Relaxed structures: In3NSb2

In In3NSb2, every In atom was replaced by Al or Ga. Each began in the structure of In3NSb2, and the atoms and the lattice relaxed within its symmetry.

In3NSb2 (Immm), unstable to distortion according to a learned potential, relaxed in rev-vdW-DF2 (VASP):
{"group": "Immm", "cell": {"a": 3.282, "b": 5.357, "c": 15.963}, "sites": [["In", "2b", 0, 0.5, 0.5], ["In", "4j", 0, 0.5, 0.1011], ["N", "2c", 0, 0, 0.5], ["Sb", "4i", 0, 0, 0.1808]]}

Al3NSb2 (Immm), unstable to distortion according to a learned potential, relaxed in rev-vdW-DF2 (VASP):
{"group": "Immm", "cell": {"a": 3.014, "b": 4.783, "c": 16.102}, "sites": [["Al", "2b", 0, 0.5, 0.5], ["Al", "4j", 0, 0.5, 0.0846], ["N", "2c", 0, 0, 0.5], ["Sb", "4i", 0, 0, 0.1698]]}

Ga3NSb2 (Immm), unstable to distortion according to a learned potential, relaxed in rev-vdW-DF2 (VASP):
{"group": "Immm", "cell": {"a": 3.107, "b": 4.931, "c": 15.713}, "sites": [["Ga", "2b", 0, 0.5, 0.5], ["Ga", "4j", 0, 0.5, 0.0904], ["N", "2c", 0, 0, 0.5], ["Sb", "4i", 0, 0, 0.1725]]}

Ga3NSb2 (Immm), held on the lattice of In3NSb2, relaxed in rev-vdW-DF2 (VASP):
{"group": "Immm", "cell": {"a": 3.282, "b": 5.356, "c": 15.966}, "sites": [["Ga", "2b", 0, 0.5, 0.5], ["Ga", "4j", 0, 0.5, 0.087], ["N", "2c", 0, 0, 0.5], ["Sb", "4i", 0, 0, 0.1579]]}
